GaSbSe (Cm)

GaSbSe was modelled from InSbSe (Cm) by replacing In by Ga.

How was it computed?
The geometry is from r2SCAN+rVV10 (VASP, 450 eV cutoff) under symmetry constraints. Single-point runs followed with the hybrid HSE06 (VASP). Values from rev-vdW-DF2 (VASP) follow a separate relaxation.

Computing times, on virtual CPUs of a shared AMD EPYC server
Method | k-points | One run
r2SCAN+rVV10 (VASP) | 7×5×7 | 3.1 min on 6 CPUs
rev-vdW-DF2 (VASP) | 7×5×7 | 3.7 min on 1 CPU
LAK (VASP) | 7×5×7 | 7.9 min on 2 CPUs
TM (VASP) | 7×5×7 | 4 min on 2 CPUs
SCAN0 (VASP) | 4×3×4 | 6.8 min on 16 CPUs
HSE06 (VASP) | 4×3×4 | 5.7 min on 16 CPUs
One run is the wall time to compute the 6-atom cell from scratch, at fixed geometry with those k-points, plus any analysis of its bands, orbitals and charges, which differs between methods.

Spin-orbit coupling is left out of the properties listed below, though the crystal holds Sb.

Where are the atoms?
Monoclinic, Cm (No. 8), with a = 15.577 Å, b = 3.906 Å, c = 6.315 Å, β = 113.4°
Se 2a (0.4258, 0, 0.749), 2a (0.9032, 0, 0.227)
Ga 2a (0.9981, 0, 0.998), 2a (0.4912, 0, 0.455)
Sb 2a (0.1796, 0, 0.244), 2a (0.6745, 0, 0.563)

Ga has 1 Sb at 2.63 to 2.66 and 3 Se at 2.45 to 2.49 Å.

What does the calculation predict?
Property | r2SCAN+rVV10 | HSE06 | rev-vdW-DF2
Band gap (eV) | 1.40 | 1.80 | 0.99
Formation energy (eV/atom) | −0.415 | n/a | −0.332
Volume per atom (Å³) | 29.38 | n/a | 29.57
Harmonic-mean electron mass (m_e) | n/a | n/a | 0.190
Harmonic-mean hole mass (m_e) | 0.71 | n/a | n/a

In r2SCAN+rVV10 the gap is indirect; the valence edge is mainly Se p and Sb p; the conduction edge is mainly Sb p. TM in the program VASP disagrees on the harmonic-mean electron mass, giving 0.582 m_e. SCAN0 typically makes a semiconductor's gap 0.7 eV too wide. The hybrid SCAN0 in the program VASP disagrees on the band gap, giving 2.49 eV.